Relaxed structures: SrTiO3

In SrTiO3, one Sr atom in 8 was replaced by Ca, Ba or La. All runs used one cell of 40 atoms, in which the atoms and the lattice relaxed.

SrTiO3 (I4/mcm), relaxed in PBEsol (our DFT code):
{"group": "I4/mcm", "cell": {"a": 5.487, "c": 7.809}, "sites": [["O", "4a", 0, 0, 0.25], ["O", "8h", 0.2253, 0.2747, 0.5], ["Sr", "4b", 0, 0.5, 0.25], ["Ti", "4c", 0, 0, 0]]}

SrTiO3 (I4/mcm), relaxed in optB88-vdW (CP2K):
{"group": "I4/mcm", "cell": {"a": 5.556, "c": 7.881}, "sites": [["O", "4a", 0, 0, 0.25], ["O", "8h", 0.2332, 0.2668, 0.5], ["Sr", "4b", 0, 0.5, 0.25], ["Ti", "4c", 0, 0, 0]]}

Ca substituting for Sr in SrTiO3 (I4/mcm), 1 in 8, relaxed in PBEsol (our DFT code):
{"group": "I-4m2", "cell": {"a": 7.732, "c": 15.621}, "sites": [["Ca", "2d", 0, 0.5, 0.75], ["O", "8g", 0.2472, 0.2472, 0.5], ["O", "8h", 0.2481, 0.2519, 0.75], ["O", "8i", 0, 0.2183, 0.3743], ["O", "8i", 0, 0.2187, 0.8764], ["O", "8i", 0, 0.2794, 0.1256], ["O", "8i", 0, 0.2865, 0.6281], ["Sr", "2a", 0, 0, 0], ["Sr", "2b", 0, 0, 0.5], ["Sr", "2c", 0, 0.5, 0.25], ["Sr", "4e", 0, 0, 0.2493], ["Sr", "4f", 0, 0.5, 0], ["Ti", "16j", 0.249, 0.2509, 0.6254]]}

Ca substituting for Sr in SrTiO3 (I4/mcm), 1 in 8, relaxed in SOGGA11 (VASP) (doubtful):
{"group": "I-4m2", "cell": {"a": 7.883, "c": 15.792}, "sites": [["Ca", "2d", 0, 0.5, 0.75], ["O", "8g", 0.249, 0.249, 0.5], ["O", "8h", 0.2472, 0.2528, 0.75], ["O", "8i", 0, 0.2375, 0.3742], ["O", "8i", 0, 0.2389, 0.8753], ["O", "8i", 0, 0.2608, 0.1259], ["O", "8i", 0, 0.2651, 0.6264], ["Sr", "2a", 0, 0, 0], ["Sr", "2b", 0, 0, 0.5], ["Sr", "2c", 0, 0.5, 0.25], ["Sr", "4e", 0, 0, 0.2497], ["Sr", "4f", 0, 0.5, 0.0002], ["Ti", "16j", 0.2491, 0.2509, 0.8745]]}

Ca substituting for Sr in SrTiO3 (I4/mcm), 1 in 8, relaxed in r2SCAN (our DFT code):
{"group": "I-4m2", "cell": {"a": 7.774, "c": 15.662}, "sites": [["Ca", "2d", 0, 0.5, 0.75], ["O", "8g", 0.2476, 0.2476, 0.5], ["O", "8h", 0.2476, 0.2524, 0.75], ["O", "8i", 0, 0.2235, 0.3742], ["O", "8i", 0, 0.224, 0.8762], ["O", "8i", 0, 0.2743, 0.1257], ["O", "8i", 0, 0.281, 0.6276], ["Sr", "2a", 0, 0, 0], ["Sr", "2b", 0, 0, 0.5], ["Sr", "2c", 0, 0.5, 0.25], ["Sr", "4e", 0, 0, 0.2494], ["Sr", "4f", 0, 0.5, 0.0002], ["Ti", "16j", 0.249, 0.251, 0.6255]]}

Ca substituting for Sr in SrTiO3 (I4/mcm), 1 in 8, relaxed in HSE06 (our DFT code):
{"group": "I-4m2", "cell": {"a": 7.756, "c": 15.599}, "sites": [["Ca", "2d", 0, 0.5, 0.75], ["O", "8g", 0.248, 0.248, 0.5], ["O", "8h", 0.2475, 0.2525, 0.75], ["O", "8i", 0, 0.2268, 0.3742], ["O", "8i", 0, 0.2274, 0.8759], ["O", "8i", 0, 0.2712, 0.1257], ["O", "8i", 0, 0.2771, 0.6272], ["Sr", "2a", 0, 0, 0], ["Sr", "2b", 0, 0, 0.5], ["Sr", "2c", 0, 0.5, 0.25], ["Sr", "4e", 0, 0, 0.2495], ["Sr", "4f", 0, 0.5, 0.0002], ["Ti", "16j", 0.2491, 0.2509, 0.8746]]}

Ba substituting for Sr in SrTiO3 (I4/mcm), 1 in 8, relaxed in PBEsol (our DFT code):
{"group": "I-4m2", "cell": {"a": 7.793, "c": 15.628}, "sites": [["Ba", "2d", 0, 0.5, 0.75], ["O", "8g", 0.2483, 0.2483, 0], ["O", "8h", 0.2462, 0.2538, 0.25], ["O", "8i", 0, 0.2318, 0.8748], ["O", "8i", 0, 0.2347, 0.3761], ["O", "8i", 0, 0.2615, 0.6228], ["O", "8i", 0, 0.2682, 0.1239], ["Sr", "2a", 0, 0, 0], ["Sr", "2b", 0, 0, 0.5], ["Sr", "2c", 0, 0.5, 0.25], ["Sr", "4e", 0, 0, 0.2506], ["Sr", "4f", 0, 0.5, 0.5003], ["Ti", "16j", 0.2487, 0.2512, 0.1244]]}

La substituting for Sr in SrTiO3 (I4/mcm), 1 in 8, spin-polarized, relaxed in PBEsol (our DFT code):
{"group": "I-4m2", "cell": {"a": 7.761, "c": 15.641}, "sites": [["La", "2d", 0, 0.5, 0.75], ["O", "8g", 0.2481, 0.2481, 0.5], ["O", "8h", 0.2442, 0.2558, 0.75], ["O", "8i", 0, 0.2218, 0.3737], ["O", "8i", 0, 0.2245, 0.8752], ["O", "8i", 0, 0.2765, 0.1261], ["O", "8i", 0, 0.2833, 0.6273], ["Sr", "2a", 0, 0, 0], ["Sr", "2b", 0, 0, 0.5], ["Sr", "2c", 0, 0.5, 0.25], ["Sr", "4e", 0, 0, 0.2493], ["Sr", "4f", 0, 0.5, 0.0001], ["Ti", "16j", 0.2493, 0.2505, 0.1247]]}

La substituting for Sr in SrTiO3 (I4/mcm), 1 in 8, spin-polarized, relaxed in r2SCAN (our DFT code):
{"group": "I-4m2", "cell": {"a": 7.804, "c": 15.693}, "sites": [["La", "2d", 0, 0.5, 0.75], ["O", "8g", 0.2485, 0.2485, 0.5], ["O", "8h", 0.2447, 0.2553, 0.75], ["O", "8i", 0, 0.2269, 0.3739], ["O", "8i", 0, 0.2297, 0.8749], ["O", "8i", 0, 0.2716, 0.126], ["O", "8i", 0, 0.2778, 0.6272], ["Sr", "2a", 0, 0, 0], ["Sr", "2b", 0, 0, 0.5], ["Sr", "2c", 0, 0.5, 0.25], ["Sr", "4e", 0, 0, 0.2495], ["Sr", "4f", 0, 0.5, 0.0001], ["Ti", "16j", 0.2491, 0.2506, 0.1246]]}

La substituting for Sr in SrTiO3 (I4/mcm), 1 in 8, spin-polarized, relaxed in HSE06 (our DFT code):
{"group": "I-4m2", "cell": {"a": 7.78, "c": 15.643}, "sites": [["La", "2d", 0, 0.5, 0.75], ["O", "8g", 0.2485, 0.2485, 0.5], ["O", "8h", 0.2444, 0.2556, 0.75], ["O", "8i", 0, 0.2281, 0.3738], ["O", "8i", 0, 0.2311, 0.8748], ["O", "8i", 0, 0.2702, 0.126], ["O", "8i", 0, 0.2768, 0.6273], ["Sr", "2a", 0, 0, 0], ["Sr", "2b", 0, 0, 0.5], ["Sr", "2c", 0, 0.5, 0.25], ["Sr", "4e", 0, 0, 0.2495], ["Sr", "4f", 0, 0.5, 0.5001], ["Ti", "16j", 0.2492, 0.2505, 0.1246]]}
